Relaxed structures: Ga2Al4AsPSb4

Biaxial strain was applied to Ga2Al4AsPSb4 in the (0001) plane. Positive strain is tensile. Indices refer to the conventional cell of the ordered crystal (P3m1). The atoms and the rest of the lattice relaxed, so that the only stress is the imposed one.

Ga2Al4AsPSb4 (P3m1), -0.8% biaxial strain in the (0001) plane, relaxed in PBE (VASP):
{"group": "P3m1", "cell": {"a": 4.225, "c": 20.97}, "sites": [["Al", "1a", 0, 0, 0.3389], ["Al", "1b", "1/3", "2/3", 0.5147], ["Al", "1b", "1/3", "2/3", 0.9894], ["Al", "1c", "2/3", "1/3", 0.6601], ["As", "1a", 0, 0, 0.9539], ["Ga", "1a", 0, 0, 0.8349], ["Ga", "1c", "2/3", "1/3", 0.1645], ["P", "1b", "1/3", "2/3", 0.6286], ["Sb", "1a", 0, 0, 0.4669], ["Sb", "1b", "1/3", "2/3", 0.1179], ["Sb", "1c", "2/3", "1/3", 0.2919], ["Sb", "1c", "2/3", "1/3", 0.7884]]}

Ga2Al4AsPSb4 (P3m1), -1.6% biaxial strain in the (0001) plane, relaxed in PBE (VASP):
{"group": "P3m1", "cell": {"a": 4.19, "c": 21.053}, "sites": [["Al", "1a", 0, 0, 0.3392], ["Al", "1b", "1/3", "2/3", 0.515], ["Al", "1b", "1/3", "2/3", 0.9896], ["Al", "1c", "2/3", "1/3", 0.6603], ["As", "1a", 0, 0, 0.9536], ["Ga", "1a", 0, 0, 0.8352], ["Ga", "1c", "2/3", "1/3", 0.1647], ["P", "1b", "1/3", "2/3", 0.6285], ["Sb", "1a", 0, 0, 0.4666], ["Sb", "1b", "1/3", "2/3", 0.1176], ["Sb", "1c", "2/3", "1/3", 0.2915], ["Sb", "1c", "2/3", "1/3", 0.7881]]}

Ga2Al4AsPSb4 (P3m1), -2.4% biaxial strain in the (0001) plane, relaxed in PBE (VASP):
{"group": "P3m1", "cell": {"a": 4.156, "c": 21.139}, "sites": [["Al", "1a", 0, 0, 0.3395], ["Al", "1b", "1/3", "2/3", 0.5154], ["Al", "1b", "1/3", "2/3", 0.9898], ["Al", "1c", "2/3", "1/3", 0.6606], ["As", "1a", 0, 0, 0.9533], ["Ga", "1a", 0, 0, 0.8356], ["Ga", "1c", "2/3", "1/3", 0.165], ["P", "1b", "1/3", "2/3", 0.6284], ["Sb", "1a", 0, 0, 0.4662], ["Sb", "1b", "1/3", "2/3", 0.1172], ["Sb", "1c", "2/3", "1/3", 0.2911], ["Sb", "1c", "2/3", "1/3", 0.7878]]}

Ga2Al4AsPSb4 (P3m1), -2.4% biaxial strain in the (0001) plane, other dimensions held, relaxed in PBE (VASP):
{"group": "P3m1", "cell": {"a": 4.156, "c": 20.889}, "sites": [["Al", "1a", 0, 0, 0.3393], ["Al", "1b", "1/3", "2/3", 0.5153], ["Al", "1b", "1/3", "2/3", 0.9895], ["Al", "1c", "2/3", "1/3", 0.6603], ["As", "1a", 0, 0, 0.9537], ["Ga", "1a", 0, 0, 0.8353], ["Ga", "1c", "2/3", "1/3", 0.1647], ["P", "1b", "1/3", "2/3", 0.6289], ["Sb", "1a", 0, 0, 0.4665], ["Sb", "1b", "1/3", "2/3", 0.1173], ["Sb", "1c", "2/3", "1/3", 0.2912], ["Sb", "1c", "2/3", "1/3", 0.788]]}
